Relaxed structures: SrCaTa2O6

Biaxial strain was applied to SrCaTa2O6 in the (001) plane. Positive strain is tensile. Indices refer to the conventional cell of the ordered crystal (Imm2). The atoms and the rest of the lattice relaxed, so that the only stress is the imposed one.

SrCaTa2O6 (Imm2), -1.2% biaxial strain in the (001) plane, relaxed in r2SCAN (VASP):
{"group": "Imm2", "cell": {"a": 5.586, "b": 7.853, "c": 5.743}, "sites": [["Ca", "2a", 0, 0, 0.0127], ["O", "2a", 0, 0, 0.58], ["O", "2b", 0, 0.5, 0.4357], ["O", "8e", 0.2451, 0.2118, 0.2441], ["Sr", "2b", 0, 0.5, 0.9975], ["Ta", "4d", 0, 0.2499, 0.4987]]}

SrCaTa2O6 (Imm2), -1.2% biaxial strain in the (001) plane, relaxed in PBEsol (VASP):
{"group": "Imm2", "cell": {"a": 5.567, "b": 7.82, "c": 5.721}, "sites": [["Ca", "2a", 0, 0, 0.0149], ["O", "2a", 0, 0, 0.5824], ["O", "2b", 0, 0.5, 0.4337], ["O", "8e", 0.245, 0.2105, 0.2438], ["Sr", "2b", 0, 0.5, 0.9968], ["Ta", "4d", 0, 0.2499, 0.4985]]}

SrCaTa2O6 (Imm2), -2.4% biaxial strain in the (001) plane, relaxed in r2SCAN (VASP):
{"group": "Imm2", "cell": {"a": 5.518, "b": 7.758, "c": 5.802}, "sites": [["Ca", "2a", 0, 0, 0.0115], ["O", "2a", 0, 0, 0.5846], ["O", "2b", 0, 0.5, 0.4313], ["O", "8e", 0.2453, 0.2099, 0.2441], ["Sr", "2b", 0, 0.5, 0.9992], ["Ta", "4d", 0, 0.2498, 0.4984]]}

SrCaTa2O6 (Imm2), -2.4% biaxial strain in the (001) plane, relaxed in PBEsol (VASP):
{"group": "Imm2", "cell": {"a": 5.5, "b": 7.725, "c": 5.781}, "sites": [["Ca", "2a", 0, 0, 0.0135], ["O", "2a", 0, 0, 0.587], ["O", "2b", 0, 0.5, 0.4293], ["O", "8e", 0.2451, 0.2087, 0.2438], ["Sr", "2b", 0, 0.5, 0.9985], ["Ta", "4d", 0, 0.2497, 0.4983]]}

SrCaTa2O6 (Imm2), -3.6% biaxial strain in the (001) plane, relaxed in r2SCAN (VASP):
{"group": "Imm2", "cell": {"a": 5.451, "b": 7.663, "c": 5.86}, "sites": [["Ca", "2a", 0, 0, 0.0103], ["O", "2a", 0, 0, 0.5892], ["O", "2b", 0, 0.5, 0.4271], ["O", "8e", 0.2454, 0.2079, 0.2441], ["Sr", "2b", 0, 0.5, 0.0008], ["Ta", "4d", 0, 0.2497, 0.4981]]}

SrCaTa2O6 (Imm2), -3.6% biaxial strain in the (001) plane, relaxed in PBEsol (VASP):
{"group": "Imm2", "cell": {"a": 5.432, "b": 7.63, "c": 5.838}, "sites": [["Ca", "2a", 0, 0, 0.0123], ["O", "2a", 0, 0, 0.5919], ["O", "2b", 0, 0.5, 0.4249], ["O", "8e", 0.2453, 0.2068, 0.2438], ["Sr", "2b", 0, 0.5, 0.0001], ["Ta", "4d", 0, 0.2496, 0.4979]]}

SrCaTa2O6 (Imm2), -3.6% biaxial strain in the (001) plane, other dimensions held, relaxed in r2SCAN (VASP):
{"group": "Imm2", "cell": {"a": 5.451, "b": 7.663, "c": 5.683}, "sites": [["Ca", "2a", 0, 0, 0.0116], ["O", "2a", 0, 0, 0.5931], ["O", "2b", 0, 0.5, 0.4264], ["O", "8e", 0.2447, 0.2063, 0.2436], ["Sr", "2b", 0, 0.5, 0.9978], ["Ta", "4d", 0, 0.2496, 0.4985]]}

SrCaTa2O6 (Imm2), -3.6% biaxial strain in the (001) plane, other dimensions held, relaxed in PBEsol (VASP):
{"group": "Imm2", "cell": {"a": 5.432, "b": 7.63, "c": 5.659}, "sites": [["Ca", "2a", 0, 0, 0.0132], ["O", "2a", 0, 0, 0.5963], ["O", "2b", 0, 0.5, 0.4242], ["O", "8e", 0.2445, 0.2048, 0.2432], ["Sr", "2b", 0, 0.5, 0.997], ["Ta", "4d", 0, 0.2495, 0.4983]]}
